Relaxed structures: In4SbAs3

In In4SbAs3, one Sb atom in 4 was replaced by Sn or Te. All runs used one cell of 32 atoms, in which the atoms and the lattice relaxed.

Sn substituting for Sb in In4SbAs3 (P-43m), 1 in 4, spin-polarized, relaxed in PBE (VASP):
{"group": "I-43m", "cell": {"a": 12.616}, "sites": [["As", "24g", 0.0002, 0.2502, 0.2502], ["In", "8c", 0.1277, 0.1277, 0.1277], ["In", "24g", 0.1289, 0.1289, 0.6296], ["Sb", "6b", 0, 0, 0.5], ["Sn", "2a", 0, 0, 0]]}

Te substituting for Sb in In4SbAs3 (P-43m), 1 in 4, relaxed in PBE (VASP):
{"group": "I-43m", "cell": {"a": 12.646}, "sites": [["As", "24g", 0.0012, 0.2502, 0.7498], ["In", "8c", 0.1336, 0.1336, 0.1336], ["In", "24g", 0.1284, 0.3711, 0.3711], ["Sb", "6b", 0, 0, 0.5], ["Te", "2a", 0, 0, 0]]}
